Relaxed structures: TaNbP2

Biaxial strain was applied to TaNbP2 in the (100) plane. Positive strain is tensile. Indices refer to the conventional cell of the ordered crystal (Imm2). On the tetragonal axes of the simpler crystal in which Nb and Ta aren't told apart, (100) is of the type {100}. The atoms and the rest of the lattice relaxed, so that the only stress is the imposed one.

TaNbP2 (Imm2), +1% biaxial strain in the (100) plane, relaxed in PBEsol (VASP):
{"group": "Imm2", "cell": {"a": 3.279, "b": 3.354, "c": 11.408}, "sites": [["Nb", "2b", 0, 0.5, 0.7502], ["P", "2a", 0, 0, 0.0825], ["P", "2b", 0, 0.5, 0.3332], ["Ta", "2a", 0, 0, 0.4993]]}

TaNbP2 (Imm2), +2% biaxial strain in the (100) plane, relaxed in PBEsol (VASP):
{"group": "Imm2", "cell": {"a": 3.251, "b": 3.387, "c": 11.52}, "sites": [["Nb", "2b", 0, 0.5, 0.7504], ["P", "2a", 0, 0, 0.0824], ["P", "2b", 0, 0.5, 0.3337], ["Ta", "2a", 0, 0, 0.4987]]}

TaNbP2 (Imm2), +3% biaxial strain in the (100) plane, relaxed in PBEsol (VASP):
{"group": "Imm2", "cell": {"a": 3.227, "b": 3.42, "c": 11.633}, "sites": [["Nb", "2b", 0, 0.5, 0.7506], ["P", "2a", 0, 0, 0.0823], ["P", "2b", 0, 0.5, 0.3342], ["Ta", "2a", 0, 0, 0.4981]]}

TaNbP2 (Imm2), +3% biaxial strain in the (100) plane, other dimensions held, relaxed in PBEsol (VASP):
{"group": "Imm2", "cell": {"a": 3.307, "b": 3.42, "c": 11.633}, "sites": [["Nb", "2b", 0, 0.5, 0.7504], ["P", "2a", 0, 0, 0.0824], ["P", "2b", 0, 0.5, 0.3337], ["Ta", "2a", 0, 0, 0.4988]]}
